Relaxed structures: WMoN2

One point defect at a time was put into WMoN2: Mo vacancy (site 2 of 2); B interstitial. The perfect cell has 32 atoms. Its lattice was held, and the atoms relaxed.

WMoN2 (P3m1), relaxed in PBE (VASP):
{"group": "P3m1", "cell": {"a": 5.749, "c": 5.713}, "sites": [["Mo", "1a", 0, 0, 0.5135], ["Mo", "3d", 0.0219, 0.511, 0.0077], ["N", "1b", "1/3", "2/3", 0.283], ["N", "1c", "2/3", "1/3", 0.7798], ["N", "3d", 0.1674, 0.3348, 0.7511], ["N", "3d", 0.3313, 0.1657, 0.2521], ["W", "1a", 0, 0, 0.013], ["W", "3d", 0.5108, 0.0216, 0.508]]}

A neutral Mo vacancy (site 2 of 2) in WMoN2 (P3m1), 32-atom cell, relaxed in PBE (VASP):
{"group": "P3m1", "cell": {"a": 5.749, "c": 11.427}, "sites": [["Mo", "1a", 0, 0, 0.743], ["Mo", "3d", 0.0161, 0.5081, 0.4949], ["Mo", "3d", 0.0224, 0.5112, 0.9982], ["N", "1b", "1/3", "2/3", 0.3579], ["N", "1b", "1/3", "2/3", 0.8596], ["N", "1c", "2/3", "1/3", 0.1126], ["N", "1c", "2/3", "1/3", 0.6114], ["N", "3d", 0.1673, 0.3346, 0.6235], ["N", "3d", 0.1688, 0.3376, 0.1266], ["N", "3d", 0.3308, 0.1654, 0.3693], ["N", "3d", 0.331, 0.1655, 0.8746], ["W", "1a", 0, 0, 0.006], ["W", "1a", 0, 0, 0.4806], ["W", "3d", 0.5106, 0.0211, 0.747], ["W", "3d", 0.5116, 0.0233, 0.2458]]}

A neutral B interstitial in WMoN2 (P3m1), 32-atom cell, relaxed in PBE (VASP):
{"group": "P3m1", "cell": {"a": 5.749, "c": 11.427}, "sites": [["B", "1a", 0, 0, 0.3734], ["Mo", "1b", "1/3", "2/3", 0.2429], ["Mo", "1b", "1/3", "2/3", 0.7494], ["Mo", "3d", 0.3453, 0.1726, 0.9948], ["Mo", "3d", 0.3608, 0.1804, 0.5056], ["N", "1a", 0, 0, 0.118], ["N", "1a", 0, 0, 0.618], ["N", "1c", "2/3", "1/3", 0.3706], ["N", "1c", "2/3", "1/3", 0.8636], ["N", "3d", 0.0045, 0.5023, 0.1195], ["N", "3d", 0.161, 0.322, 0.3753], ["N", "3d", 0.1668, 0.3336, 0.875], ["N", "3d", 0.5007, 0.0015, 0.6294], ["W", "1b", "1/3", "2/3", 0.5019], ["W", "1b", "1/3", "2/3", 0.9944], ["W", "3d", 0.3148, 0.1574, 0.7504], ["W", "3d", 0.3527, 0.1763, 0.2395]]}
